Relaxed structures: Te

Films of Te with (10-11) faces were cut to different thicknesses. Each has the bulk's composition, and bare surfaces. The in-plane lattice was held at the bulk's, and all atoms relaxed.

The (10-11) surface of Te (P3121), 9.6 Å film, relaxed in PBEsol:
9
Lattice="4.3229 0 0 -2.1615 7.0281 0 0 0 19.757" pbc="T T F"
Te 0.915 3.887 6.849
Te -1.517 6.07 6.91
Te 2.77 1.63 6.987
Te 2.813 1.057 9.79
Te -1.316 5.767 9.878
Te 0.651 3.449 9.967
Te 0.609 2.877 12.77
Te -1.517 5.464 12.847
Te 3.077 0.62 12.908

The (10-11) surface of Te (P3121), 12.8 Å film, relaxed in PBEsol:
12
Lattice="4.3229 0 0 -2.1615 7.0281 0 0 0 22.9528" pbc="T T F"
Te -1.664 5.69 6.696
Te 0.859 3.531 6.845
Te 2.972 0.948 6.902
Te 2.828 0.942 9.812
Te 0.613 3.443 9.917
Te -1.285 5.667 10.021
Te 3.038 0.894 12.932
Te 0.613 3.119 13.036
Te -1.495 5.619 13.141
Te 0.859 3.031 16.108
Te -1.351 5.613 16.051
Te 2.659 0.871 16.257

The (10-11) surface of Te (P3121), 16.0 Å film, relaxed in PBEsol:
15
Lattice="4.3229 0 0 -2.1615 7.0281 0 0 0 26.1487" pbc="T T F"
Te 0.923 3.859 6.903
Te -1.574 6.049 6.894
Te 2.754 1.579 6.999
Te 2.82 1.183 9.866
Te 0.616 3.633 10.048
Te -1.261 5.895 9.954
Te 3.109 0.794 13.074
Te 0.652 3.06 13.058
Te -1.51 5.556 13.091
Te 2.778 4.983 16.101
Te 0.901 2.72 16.194
Te 2.82 0.405 16.283
Te 2.754 0.009 19.149
Te -1.239 4.757 19.246
Te 0.587 2.566 19.255

The (10-11) surface of Te (P3121), 19.2 Å film, relaxed in PBEsol:
18
Lattice="4.3229 0 0 -2.1615 7.0281 0 0 0 29.3445" pbc="T T F"
Te -1.61 5.876 6.683
Te 0.888 3.735 6.823
Te 3.003 1.142 6.964
Te 2.801 0.97 9.842
Te 0.619 3.531 9.933
Te -1.252 5.767 10.009
Te 0.566 3.036 12.948
Te 3.031 0.802 13.057
Te -1.56 5.537 13.199
Te -1.56 5.134 16.146
Te 0.869 2.841 16.288
Te 2.727 0.606 16.396
Te -1.252 4.903 19.335
Te 2.78 0.112 19.411
Te 0.639 2.672 19.502
Te 0.842 2.501 22.38
Te 0.888 6.935 22.521
Te 2.713 4.795 22.662
